Relaxed structures: BaAg2As2

Hydrostatic pressure was applied to BaAg2As2. The atoms and the lattice relaxed at each pressure.

BaAg2As2 (I4/mmm), relaxed in TM (VASP):
{"group": "I4/mmm", "cell": {"a": 4.486, "c": 11.259}, "sites": [["Ag", "4d", 0, 0.5, 0.25], ["As", "4e", 0, 0, 0.3844], ["Ba", "2a", 0, 0, 0]]}

BaAg2As2 (I4/mmm), relaxed in LDA (SIESTA):
{"group": "I4/mmm", "cell": {"a": 4.438, "c": 11.164}, "sites": [["Ag", "4d", 0, 0.5, 0.25], ["As", "4e", 0, 0, 0.3819], ["Ba", "2a", 0, 0, 0]]}

BaAg2As2 (I4/mmm), at 1 GPa, relaxed in r2SCAN (VASP):
{"group": "I4/mmm", "cell": {"a": 4.547, "c": 11.205}, "sites": [["Ag", "4d", 0, 0.5, 0.25], ["As", "4e", 0, 0, 0.3844], ["Ba", "2a", 0, 0, 0]]}

BaAg2As2 (I4/mmm), at 1 GPa, relaxed in PBEsol (GPAW):
{"group": "I4/mmm", "cell": {"a": 4.463, "c": 11.208}, "sites": [["Ag", "4d", 0, 0.5, 0.25], ["As", "4e", 0, 0, 0.3832], ["Ba", "2a", 0, 0, 0]]}

BaAg2As2 (I4/mmm), at 1 GPa, relaxed in TM (VASP):
{"group": "I4/mmm", "cell": {"a": 4.464, "c": 11.211}, "sites": [["Ag", "4d", 0, 0.5, 0.25], ["As", "4e", 0, 0, 0.3846], ["Ba", "2a", 0, 0, 0]]}

BaAg2As2 (I4/mmm), at 1 GPa, relaxed in LDA (SIESTA):
{"group": "I4/mmm", "cell": {"a": 4.419, "c": 11.122}, "sites": [["Ag", "4d", 0, 0.5, 0.25], ["As", "4e", 0, 0, 0.3822], ["Ba", "2a", 0, 0, 0]]}

BaAg2As2 (I4/mmm), at 2 GPa, relaxed in r2SCAN (VASP):
{"group": "I4/mmm", "cell": {"a": 4.525, "c": 11.157}, "sites": [["Ag", "4d", 0, 0.5, 0.25], ["As", "4e", 0, 0, 0.3844], ["Ba", "2a", 0, 0, 0]]}

BaAg2As2 (I4/mmm), at 2 GPa, relaxed in PBEsol (GPAW):
{"group": "I4/mmm", "cell": {"a": 4.443, "c": 11.162}, "sites": [["Ag", "4d", 0, 0.5, 0.25], ["As", "4e", 0, 0, 0.3835], ["Ba", "2a", 0, 0, 0]]}

BaAg2As2 (I4/mmm), at 2 GPa, relaxed in TM (VASP):
{"group": "I4/mmm", "cell": {"a": 4.443, "c": 11.164}, "sites": [["Ag", "4d", 0, 0.5, 0.25], ["As", "4e", 0, 0, 0.3847], ["Ba", "2a", 0, 0, 0]]}

BaAg2As2 (I4/mmm), at 2 GPa, relaxed in LDA (SIESTA):
{"group": "I4/mmm", "cell": {"a": 4.401, "c": 11.08}, "sites": [["Ag", "4d", 0, 0.5, 0.25], ["As", "4e", 0, 0, 0.3825], ["Ba", "2a", 0, 0, 0]]}

BaAg2As2 (I4/mmm), at 4 GPa, relaxed in r2SCAN (VASP):
{"group": "I4/mmm", "cell": {"a": 4.484, "c": 11.068}, "sites": [["Ag", "4d", 0, 0.5, 0.25], ["As", "4e", 0, 0, 0.3846], ["Ba", "2a", 0, 0, 0]]}

BaAg2As2 (I4/mmm), at 4 GPa, relaxed in PBEsol (GPAW):
{"group": "I4/mmm", "cell": {"a": 4.406, "c": 11.076}, "sites": [["Ag", "4d", 0, 0.5, 0.25], ["As", "4e", 0, 0, 0.3838], ["Ba", "2a", 0, 0, 0]]}

BaAg2As2 (I4/mmm), at 4 GPa, relaxed in TM (VASP):
{"group": "I4/mmm", "cell": {"a": 4.408, "c": 11.07}, "sites": [["Ag", "4d", 0, 0.5, 0.25], ["As", "4e", 0, 0, 0.385], ["Ba", "2a", 0, 0, 0]]}

BaAg2As2 (I4/mmm), at 4 GPa, relaxed in LDA (SIESTA):
{"group": "I4/mmm", "cell": {"a": 4.367, "c": 11.002}, "sites": [["Ag", "4d", 0, 0.5, 0.25], ["As", "4e", 0, 0, 0.3829], ["Ba", "2a", 0, 0, 0]]}
